Ba2Zn2SiAl (P-6m2)

Ba2Zn2SiAl was derived from Ba2Zn2SiSn (P-6m2) by replacing Sn by Al.

Structure relaxed by r2SCAN in our DFT code. Relaxed separately: PBEsol (our DFT code).

Computing times, on virtual CPUs of a shared AMD EPYC server
Method | k-points | One run
r2SCAN (our DFT code) | 10×10×4 | 38 s on 1 CPU
PBEsol (our DFT code) | 10×10×4 | 38 s on 1 CPU
mBEEF (VASP) | 10×10×4 | not given
r2SCAN+SOC (our DFT code) | 10×10×4 | 81 s on 1 CPU
HSE06 (our DFT code) | 8×8×3 | 38 s on 4 CPUs
HSEsol (our DFT code) | 8×8×3 | 40 s on 4 CPUs
One run is the wall time to compute the 6-atom cell from scratch, at fixed geometry with those k-points, plus any analysis of its bands, orbitals and charges, which differs between methods.

The plasma energy is the unscreened one, from the bands' slopes on the Fermi surface, which was sampled on a fine grid of its own, and not on the k-mesh. It is not the plasmon's energy, which is shifted by transitions between bands. Among metals that have been measured, Drude fits to optical data mostly come within 10% of such values for simple and noble metals. They are up to about 40% lower for transition metals and their compounds, and lower still for strongly correlated ones. The mean over directions is a root mean square, and can be far from the value in any one direction: here the values in the basal plane and along c differ by a factor of up to 9.1. In so anisotropic a metal, the value for the direction that conducts least is rough, and can be off twofold or more. The resistivity is only the part that phonons cause in a perfect, ordered crystal, by the Boltzmann equation with harmonic phonons and no thermal expansion. In tests, half of 74 compounds measured 1.1 to 2 times r2SCAN's value, or 1.2 to 2.1 times PBEsol's, in part from their defects. A quarter measured more, carbides often several times as much, and a few about a third less than was computed. The mean over directions is the inverse of the mean conductivity, and is near a polycrystal's value.

The crystal is hexagonal, P-6m2 (No. 187), with a = 4.399 Å, c = 10.179 Å. Its sites are Si 1e (2/3, 1/3, 0); Zn 1c (1/3, 2/3, 0), 1f (2/3, 1/3, 1/2); Al 1d (1/3, 2/3, 1/2); Ba 2g (0, 0, 0.2383).

Property | Method and value
Formation energy (eV/atom) | r2SCAN gives −0.330, PBEsol gives −0.264
Volume per atom (Å³) | r2SCAN gives 28.43, PBEsol gives 27.20
Resistivity from phonons at 300 K (mean over directions), in μΩ cm | r2SCAN gives 62.1, PBEsol gives 53.5
Drude plasma energy (mean over directions), in eV | r2SCAN gives 3.28, PBEsol gives 3.38

It has no band gap in r2SCAN. It has none in HSE06 or HSEsol either.

At 0 K, r2SCAN finds no imaginary vibration in a supercell of 108 atoms.